Relaxed structures: ScVC2

Films of ScVC2 with (10-10) faces were cut to different thicknesses. Each has the bulk's composition, and bare surfaces. Indices refer to the conventional cell of the ordered crystal (R-3m). The in-plane lattice was held at the bulk's, and all atoms relaxed.

The (10-10) surface of ScVC2 (R-3m), 3.5 Å film, relaxed in PBE (VASP):
16
Lattice="15.4354 0 0 0 3.0731 0 0 0 15.6619" pbc="T T F"
Sc 5.122 1.537 6.535
C 13.268 0 6.641
Sc 15.163 1.537 6.799
C 2.882 1.537 7.031
V 12.099 1.537 7.028
C 6.596 0 7.324
C 10.013 1.537 7.436
V 8.062 1.537 7.666
V 2.228 0 7.996
C 0.277 0 8.226
C 3.695 1.537 8.337
C 7.409 0 8.631
V 13.626 0 8.634
Sc 10.563 0 8.863
C 12.458 1.537 9.021
Sc 5.168 0 9.127

The (10-10) surface of ScVC2 (R-3m), 4.4 Å film, relaxed in PBE (VASP):
20
Lattice="15.4354 0 0 0 3.0731 0 0 0 16.5491" pbc="T T F"
C 8.432 1.537 6.349
C 7.723 0 6.422
Sc 5.964 1.537 6.443
C 3.792 1.537 6.628
V 12.781 1.537 7.009
Sc 10.068 0 7.066
V 2.983 0 7.463
C 13.882 0 7.483
C 4.202 1.537 8.135
Sc 0 1.537 8.275
V 7.718 1.537 8.275
C 11.233 1.537 8.414
C 1.553 0 9.066
V 12.452 0 9.086
Sc 5.367 0 9.483
V 2.654 1.537 9.54
C 11.643 1.537 9.921
C 7.712 0 10.128
Sc 9.471 1.537 10.106
C 7.003 1.537 10.2

The (10-10) surface of ScVC2 (R-3m), 5.3 Å film, relaxed in PBE (VASP):
24
Lattice="15.4354 0 0 0 3.0731 0 0 0 17.4364" pbc="T T F"
Sc 5.471 1.537 6.46
C 3.269 1.537 6.704
C 8.81 1.537 6.737
V 12.915 1.537 6.801
C 14.003 0 7.175
Sc 10.202 0 7.29
C 6.54 0 7.42
V 2.635 0 7.632
C 3.898 1.537 8.142
V 7.79 1.537 8.195
C 11.683 1.537 8.181
Sc 15.38 1.537 8.263
Sc 5.201 0 9.174
V 12.791 0 9.242
C 1.247 0 9.294
C 8.898 0 9.255
V 2.51 1.537 9.805
C 14.04 1.537 10.016
Sc 10.379 1.537 10.147
C 6.578 1.537 10.261
V 7.666 0 10.635
C 1.876 0 10.733
C 11.771 0 10.699
Sc 15.11 0 10.977
